PbZn3S2Te2 (R3m)

This crystal was modelled from CdZn3S2Te2 (R3m; itself made from ZnTe by substitution) by replacing Cd by Pb.

r2SCAN: meta-GGA DFT (our DFT code), gave the structure
PBEsol: plane-wave DFT (our DFT code), relaxed for itself
PET-OMat-S: machine-learned potential, relaxed for itself

Computing times, on virtual CPUs of a shared AMD EPYC server
Method | k-points | One run
r2SCAN (our DFT code) | 9×9×9 | 2.4 min on 1 CPU
PBEsol (our DFT code) | 9×9×9 | 92 s on 1 CPU
r2SCAN+SOC (our DFT code) | 9×9×9 | 2.9 min on 2 CPUs
v2-sregTM (VASP) | 9×9×9 | not given
PET-OMat-S | n/a | under 1 s on 1 CPU
One run is the wall time to compute the 8-atom cell from scratch, at fixed geometry with those k-points, plus any analysis of its bands, orbitals and charges, which differs between methods.

A machine-learned potential finds that this structure, once disturbed, distorts and gains at least 40 meV per atom. The formation energy's elemental references include the S8 molecule. The density of states is a broadened average over interpolated bands, and can be 20% or more from the value at the Fermi level itself.

Property | r2SCAN | PBEsol | PET-OMat-S
Formation energy (eV/atom) | −0.589 | −0.437 | −0.477
Volume per atom (Å³) | 26.85 | 26.03 | 27.65
Density of states at E_F (states/eV per atom) | 0.21 | 0.23 | n/a
Highest phonon at Γ (cm⁻¹) | 297 | 305 | 282

It has no band gap in r2SCAN, and the states at the Fermi level are mainly Te p and Pb p.

At 0 K, r2SCAN finds no imaginary vibration at the zone centre, though PET-OMat-S finds it unstable against strain.

data_PbZn3S2Te2
_symmetry_space_group_name_H-M 'R3m'
_symmetry_Int_Tables_number 160
_cell_length_a 4.047
_cell_length_b 4.047
_cell_length_c 45.425
_cell_angle_alpha 90
_cell_angle_beta 90
_cell_angle_gamma 120
loop_
_atom_site_label
_atom_site_fract_x
_atom_site_fract_y
_atom_site_fract_z
S1 0 0 0.8213
S2 0 0 0.5538
Zn1 0 0 0.1419
Zn2 0 0 0.8741
Zn3 0 0 0.606
Pb1 0 0 0.3743
Te1 0 0 0.0821
Te2 0 0 0.2965